Relaxed structures: Zr2Ni

Biaxial strain was applied to Zr2Ni in the (001) plane. Positive strain is tensile. The atoms and the rest of the lattice relaxed, so that the only stress is the imposed one.

Zr2Ni (I4/mcm), relaxed in SCAN (VASP):
{"group": "I4/mcm", "cell": {"a": 6.437, "c": 5.236}, "sites": [["Ni", "4a", 0, 0, 0.25], ["Zr", "8h", 0.1648, 0.3352, 0.5]]}

Zr2Ni (I4/mcm), -2.4% biaxial strain in the (001) plane, relaxed in LDA (VASP):
{"group": "I4/mcm", "cell": {"a": 6.215, "c": 5.238}, "sites": [["Ni", "4a", 0, 0, 0.25], ["Zr", "8h", 0.1634, 0.3366, 0]]}

Zr2Ni (I4/mcm), -1.2% biaxial strain in the (001) plane, relaxed in LDA (VASP):
{"group": "I4/mcm", "cell": {"a": 6.291, "c": 5.159}, "sites": [["Ni", "4a", 0, 0, 0.25], ["Zr", "8h", 0.1632, 0.3368, 0]]}

Zr2Ni (I4/mcm), +1.2% biaxial strain in the (001) plane, relaxed in LDA (VASP):
{"group": "I4/mcm", "cell": {"a": 6.444, "c": 5.025}, "sites": [["Ni", "4a", 0, 0, 0.25], ["Zr", "8h", 0.1624, 0.3376, 0.5]]}

Zr2Ni (I4/mcm), +2.4% biaxial strain in the (001) plane, relaxed in LDA (VASP):
{"group": "I4/mcm", "cell": {"a": 6.521, "c": 4.961}, "sites": [["Ni", "4a", 0, 0, 0.25], ["Zr", "8h", 0.1619, 0.3381, 0.5]]}

Zr2Ni (I4/mcm), +2.4% biaxial strain in the (001) plane, relaxed in SCAN (VASP):
{"group": "I4/mcm", "cell": {"a": 6.592, "c": 5.116}, "sites": [["Ni", "4a", 0, 0, 0.25], ["Zr", "8h", 0.1637, 0.3363, 0.5]]}

Zr2Ni (I4/mcm), +2.4% biaxial strain in the (001) plane, other dimensions held, relaxed in LDA (VASP):
{"group": "I4/mcm", "cell": {"a": 6.521, "c": 5.092}, "sites": [["Ni", "4a", 0, 0, 0.25], ["Zr", "8h", 0.163, 0.337, 0.5]]}
